Crystal record: Cs2GeH6 (Fm-3m)

Cs2GeH6 was built from Cs2GeF6 (Fm-3m) by replacing F by H.

VASP relaxed the cell in r2SCAN, with PBE PAW potentials (H, Ge_d, Cs_sv), a 520 eV cutoff, Gaussian smearing of 0.02 eV. That geometry also served for the hybrid HSE06@PBE (GPAW). A copy was also relaxed with PBEsol (VASP) and the machine-learned potential PET-MAD-S 1.6+D3(BJ).

Computing times, on virtual CPUs of a shared Intel Xeon server
Method | k-points | One run
r2SCAN (VASP) | 5×5×5 | not given
r2SCAN (GPAW) | 5×5×5 | 81 s on 2 CPUs
PBEsol (VASP) | 5×5×5 | not given
SCAN (GPAW) | 5×5×5 | 80 s on 2 CPUs
HSE06@PBE (GPAW) | 3×3×3 | 27 s on 2 CPUs
PET-MAD-S 1.6+D3(BJ) | n/a | under 1 s on 1 CPU
One run is the wall time to compute the 9-atom cell from scratch, at fixed geometry with those k-points, plus any analysis of its bands, orbitals and charges, which differs between methods.

Band gap (eV): r2SCAN gives 1.95, HSE06@PBE gives 2.49, PBEsol gives 1.39
Formation energy (eV/atom): r2SCAN gives −0.126, PBEsol gives −0.112, PET-MAD-S 1.6+D3(BJ) gives −0.109
Volume per atom (Å³): r2SCAN gives 17.70, PBEsol gives 16.59, PET-MAD-S 1.6+D3(BJ) gives 17.51
Mean static permittivity: PBEsol gives 6.9
Bulk modulus (GPa): PBEsol gives 18
Harmonic-mean electron mass (m_e): r2SCAN gives 0.422, PBEsol gives 0.405

In r2SCAN the gap is indirect; the valence edge is mainly H s; the conduction edge is mainly Ge s. Local-orbital LDA in the program CP2K disagrees on the harmonic-mean electron mass, giving 1.146 m_e.

At 0 K, PBEsol finds no imaginary vibration at the zone centre, though PET-MAD-S 1.6+D3(BJ) finds almost no stiffness against one strain.

The crystal is cubic (Fm-3m). Its primitive cell in POSCAR format:
Cs2GeH6
1.0
0 4.3029 4.3029
4.3029 0 4.3029
4.3029 4.3029 0
H Ge Cs
6 1 2
Direct
0.8041 0.8041 0.1959
0.8041 0.1959 0.8041
0.1959 0.8041 0.1959
0.1959 0.1959 0.8041
0.1959 0.8041 0.8041
0.8041 0.1959 0.1959
0 0 0
0.75 0.75 0.75
0.25 0.25 0.25

Ge has 6 H at 1.69 Å.